Relaxed structures: ScRh3B

In ScRh3B, every Sc atom was replaced by Y, Zr or Hf. Each began in the structure of ScRh3B, and the atoms and the lattice relaxed within its symmetry.

YRh3B (Pm-3m), held on the lattice of ScRh3B, relaxed in r2SCAN (our DFT code):
{"group": "Pm-3m", "cell": {"a": 4.092}, "sites": [["B", "1b", 0.5, 0.5, 0.5], ["Rh", "3c", 0, 0.5, 0.5], ["Y", "1a", 0, 0, 0]]}

YRh3B (Pm-3m), held on the lattice of ScRh3B, relaxed in PBEsol (Quantum ESPRESSO):
{"group": "Pm-3m", "cell": {"a": 4.072}, "sites": [["B", "1b", 0.5, 0.5, 0.5], ["Rh", "3c", 0, 0.5, 0.5], ["Y", "1a", 0, 0, 0]]}
